Relaxed structures: MgIn2O4

In MgIn2O4, one In atom in 8 (6-fold site) was replaced by Ge, Cd or Pb. All runs used one cell of 28 atoms, in which the atoms and the lattice relaxed.

Ge substituting for In (6-fold site) in MgIn2O4 (Imma), 1 in 8, relaxed in r2SCAN:
{"group": "P2/m", "cell": {"a": 6.32, "b": 6.227, "c": 8.756, "beta": 90.25}, "sites": [["Ge", "1d", 0.5, 0, 0], ["In", "1a", 0, 0, 0], ["In", "1f", 0, 0.5, 0.5], ["In", "1h", 0.5, 0.5, 0.5], ["In", "2m", 0.2484, 0, 0.3646], ["In", "2n", 0.2566, 0.5, 0.1263], ["Mg", "4o", 0.2534, 0.2493, 0.7526], ["O", "2m", 0.0313, 0, 0.7596], ["O", "2m", 0.4854, 0, 0.7815], ["O", "2n", 0.0254, 0.5, 0.7509], ["O", "2n", 0.4708, 0.5, 0.7442], ["O", "4o", 0.2511, 0.2615, 0.5128], ["O", "4o", 0.2768, 0.2154, 0.9933]]}

Ge substituting for In (6-fold site) in MgIn2O4 (Imma), 1 in 8, relaxed in PBEsol:
{"group": "P2/m", "cell": {"a": 6.325, "b": 6.226, "c": 8.766, "beta": 90.15}, "sites": [["Ge", "1d", 0.5, 0, 0], ["In", "1a", 0, 0, 0], ["In", "1f", 0, 0.5, 0.5], ["In", "1h", 0.5, 0.5, 0.5], ["In", "2m", 0.2484, 0, 0.364], ["In", "2n", 0.2572, 0.5, 0.1278], ["Mg", "4o", 0.2528, 0.2494, 0.7525], ["O", "2m", 0.0312, 0, 0.7596], ["O", "2m", 0.4845, 0, 0.7809], ["O", "2n", 0.0252, 0.5, 0.7508], ["O", "2n", 0.4698, 0.5, 0.744], ["O", "4o", 0.251, 0.2611, 0.5127], ["O", "4o", 0.2759, 0.2165, 0.9933]]}

Cd substituting for In (6-fold site) in MgIn2O4 (Imma), 1 in 8, spin-polarized, relaxed in r2SCAN:
{"group": "P2/m", "cell": {"a": 6.36, "b": 6.269, "c": 8.845, "beta": 90.21}, "sites": [["Cd", "1d", 0.5, 0, 0], ["In", "1a", 0, 0, 0], ["In", "1f", 0, 0.5, 0.5], ["In", "1h", 0.5, 0.5, 0.5], ["In", "2m", 0.2481, 0, 0.3709], ["In", "2n", 0.2483, 0.5, 0.1311], ["Mg", "4o", 0.2497, 0.2508, 0.751], ["O", "2m", 0.0244, 0, 0.7561], ["O", "2m", 0.4729, 0, 0.7507], ["O", "2n", 0.0243, 0.5, 0.7411], ["O", "2n", 0.4766, 0.5, 0.7429], ["O", "4o", 0.2416, 0.2405, 0.9864], ["O", "4o", 0.2503, 0.2648, 0.5122]]}

Cd substituting for In (6-fold site) in MgIn2O4 (Imma), 1 in 8, spin-polarized, relaxed in PBEsol:
{"group": "P2/m", "cell": {"a": 6.356, "b": 6.265, "c": 8.854, "beta": 90.29}, "sites": [["Cd", "1d", 0.5, 0, 0], ["In", "1a", 0, 0, 0], ["In", "1f", 0, 0.5, 0.5], ["In", "1h", 0.5, 0.5, 0.5], ["In", "2m", 0.2486, 0, 0.3698], ["In", "2n", 0.248, 0.5, 0.132], ["Mg", "4o", 0.2505, 0.2503, 0.7509], ["O", "2m", 0.0251, 0, 0.7563], ["O", "2m", 0.473, 0, 0.7513], ["O", "2n", 0.0253, 0.5, 0.7413], ["O", "2n", 0.4764, 0.5, 0.7428], ["O", "4o", 0.2423, 0.2406, 0.9867], ["O", "4o", 0.2502, 0.2642, 0.5123]]}

Pb substituting for In (6-fold site) in MgIn2O4 (Imma), 1 in 8, relaxed in r2SCAN:
{"group": "P2/m", "cell": {"a": 6.405, "b": 6.295, "c": 8.904, "beta": 90.05}, "sites": [["In", "1a", 0, 0, 0], ["In", "1f", 0, 0.5, 0.5], ["In", "1h", 0.5, 0.5, 0.5], ["In", "2m", 0.2496, 0, 0.3738], ["In", "2n", 0.2459, 0.5, 0.1338], ["Mg", "4o", 0.2463, 0.252, 0.747], ["O", "2m", 0.0206, 0, 0.7568], ["O", "2m", 0.4709, 0, 0.7468], ["O", "2n", 0.0253, 0.5, 0.7397], ["O", "2n", 0.4778, 0.5, 0.7429], ["O", "4o", 0.2397, 0.2429, 0.9855], ["O", "4o", 0.2496, 0.2668, 0.5117], ["Pb", "1d", 0.5, 0, 0]]}

Pb substituting for In (6-fold site) in MgIn2O4 (Imma), 1 in 8, relaxed in PBEsol:
{"group": "P2/m", "cell": {"a": 6.406, "b": 6.293, "c": 8.908, "beta": 90.08}, "sites": [["In", "1a", 0, 0, 0], ["In", "1f", 0, 0.5, 0.5], ["In", "1h", 0.5, 0.5, 0.5], ["In", "2m", 0.249, 0, 0.3727], ["In", "2n", 0.2465, 0.5, 0.1348], ["Mg", "4o", 0.2465, 0.2519, 0.7471], ["O", "2m", 0.022, 0, 0.7571], ["O", "2m", 0.4716, 0, 0.7484], ["O", "2n", 0.0257, 0.5, 0.7402], ["O", "2n", 0.4767, 0.5, 0.7428], ["O", "4o", 0.2414, 0.2424, 0.986], ["O", "4o", 0.2496, 0.2661, 0.5118], ["Pb", "1d", 0.5, 0, 0]]}
